Relaxed structures: Ir2Se3

Films of Ir2Se3 with (010) faces were cut to different thicknesses. Each has the bulk's composition, and bare surfaces. The in-plane lattice was held at the bulk's, and all atoms relaxed.

Ir2Se3 (Pbcn), relaxed in PBEsol (Quantum ESPRESSO):
{"group": "Pbcn", "cell": {"a": 8.871, "b": 6.311, "c": 6.438}, "sites": [["Ir", "8d", 0.1088, 0.2509, 0.0305], ["Se", "4c", 0, 0.0429, 0.75], ["Se", "8d", 0.1499, 0.3903, 0.3919]]}

The (010) surface of Ir2Se3 (Pbcn), 6.3 Å film, relaxed in PBEsol (Quantum ESPRESSO):
20
Lattice="6.438 0 0 0 8.8712 0 0 0 18.7778" pbc="T T F"
Se 1.609 0 6.563
Se 2.482 3.093 6.881
Se 0.737 5.778 6.881
Ir 3.276 1 7.922
Ir 0.291 3.509 7.93
Ir 2.928 5.363 7.93
Ir 6.381 7.871 7.922
Se 5.713 1.316 8.565
Se 3.944 7.555 8.565
Se 4.828 4.436 9.035
Se 1.609 4.436 9.743
Se 2.494 1.316 10.213
Se 0.725 7.555 10.213
Ir 3.51 3.509 10.848
Ir 6.147 5.363 10.848
Ir 0.057 1 10.856
Ir 3.162 7.871 10.856
Se 5.701 3.093 11.897
Se 3.956 5.778 11.897
Se 4.828 0 12.215

The (010) surface of Ir2Se3 (Pbcn), 9.5 Å film, relaxed in PBEsol (Quantum ESPRESSO):
30
Lattice="6.438 0 0 0 8.8712 0 0 0 21.9372" pbc="T T F"
Se 1.609 0 6.473
Se 2.53 3.081 6.842
Se 0.689 5.79 6.842
Ir 3.311 0.97 7.817
Ir 6.346 7.901 7.817
Ir 0.423 3.562 7.997
Ir 2.796 5.309 7.997
Se 5.731 1.377 8.544
Se 3.926 7.494 8.544
Se 4.828 4.436 9.168
Se 1.609 4.436 9.87
Se 2.567 1.323 10.061
Se 0.652 7.549 10.061
Ir 0.198 1.005 10.86
Ir 3.021 7.866 10.86
Ir 3.417 3.43 11.077
Ir 6.24 5.441 11.077
Se 5.786 3.113 11.876
Se 3.871 5.758 11.876
Se 4.828 0 12.068
Se 1.609 0 12.769
Se 2.512 3.059 13.393
Se 0.707 5.812 13.393
Ir 3.642 0.874 13.94
Ir 6.015 7.997 13.94
Ir 0.092 3.466 14.12
Ir 3.127 5.405 14.12
Se 5.749 1.354 15.096
Se 3.908 7.517 15.096
Se 4.828 4.436 15.464

The (010) surface of Ir2Se3 (Pbcn), 12.6 Å film, relaxed in PBEsol (Quantum ESPRESSO):
40
Lattice="6.438 0 0 0 8.8712 0 0 0 25.0967" pbc="T T F"
Se 1.609 0 6.523
Se 2.499 3.108 6.873
Se 0.72 5.763 6.873
Ir 3.304 0.984 7.855
Ir 6.353 7.887 7.855
Ir 0.306 3.506 7.956
Ir 2.913 5.365 7.956
Se 5.732 1.327 8.617
Se 3.925 7.545 8.617
Se 4.828 4.436 9.121
Se 1.609 4.436 9.718
Se 2.548 1.317 10.093
Se 0.671 7.555 10.093
Ir 0.17 0.964 10.94
Ir 3.049 7.908 10.94
Ir 3.411 3.462 10.977
Ir 6.246 5.41 10.977
Se 5.744 3.099 11.842
Se 3.913 5.772 11.842
Se 4.828 0 12.286
Se 1.609 0 12.811
Se 2.525 3.099 13.254
Se 0.694 5.772 13.254
Ir 0.192 3.462 14.119
Ir 3.027 5.41 14.119
Ir 3.389 0.964 14.156
Ir 6.268 7.908 14.156
Se 5.767 1.317 15.004
Se 3.89 7.555 15.004
Se 4.828 4.436 15.379
Se 1.609 4.436 15.976
Se 2.513 1.327 16.48
Se 0.706 7.545 16.48
Ir 3.525 3.506 17.141
Ir 6.132 5.365 17.141
Ir 0.085 0.984 17.241
Ir 3.134 7.887 17.241
Se 5.718 3.108 18.224
Se 3.939 5.763 18.224
Se 4.828 0 18.574
